Crystal record: BaSrCd2 (Fm-3m)

This crystal was built from SrCd (Pm-3m) by replacing 50% of the Sr by Ba in an ordered pattern.

Method
PBE: plane-wave DFT (VASP), gave the structure
PET-OMAD-S: machine-learned potential, relaxed for itself

Computing times, on virtual CPUs of a shared server
Method | k-points | One run
PBE (VASP) | 9×9×9 | 2.3 min on 1 CPU
LAK (VASP) | 9×9×9 | 4 min on 2 CPUs
PET-OMAD-S | n/a | under 1 s on 1 CPU
One run is the wall time to compute the 4-atom cell from scratch, at fixed geometry with those k-points, plus any analysis of its bands, orbitals and charges, which differs between methods.

The plasma energy is the unscreened one, from the bands' slopes on the Fermi surface, which was sampled on a fine grid of its own, and not on the k-mesh. It is not the plasmon's energy, which is shifted by transitions between bands. Among metals that have been measured, Drude fits to optical data mostly come within 10% of such values for simple and noble metals. They are up to about 40% lower for transition metals and their compounds, and lower still for strongly correlated ones. The product ρλ of resistivity and mean free path follows from the Fermi surface alone, which was sampled on a fine grid of its own, and not on the k-mesh. It assumes one mean free path λ for all electrons, and gives neither ρ nor λ by itself. The smaller it is, the less resistivity a thin film's or wire's surfaces add. As a guide to real films it is rough: among metals that have been measured, fits to resistivity against thickness match it for some, and are larger for most, at times tenfold.

Properties
Property | Method and value
Formation energy (eV/atom) | PBE gives −0.335, PET-OMAD-S gives −0.296
Volume per atom (Å³) | PBE gives 36.31, PET-OMAD-S gives 33.58
Drude plasma energy (mean over directions), in eV | PBE gives 3.86
Resistivity times mean free path, ρλ (mean over directions), in 10⁻¹⁶ Ω m² | PBE gives 18.8

It has no band gap in PBE.

Stability
At 0 K, PBE finds no imaginary vibration at the zone centre. Its PBE energy of mixing from SrCd and BaCd in the Pm-3m structure is +4 meV/atom.

Structure
The crystal is cubic (Fm-3m). Its primitive cell in POSCAR format:
BaSrCd2
1.0
4.172 0 4.172
0 4.172 4.172
0 -4.172 4.172
Ba Sr Cd
1 1 2
Direct
0.5 0.25 0.75
0.5 0.75 0.25
0 0 0
0 0.5 0.5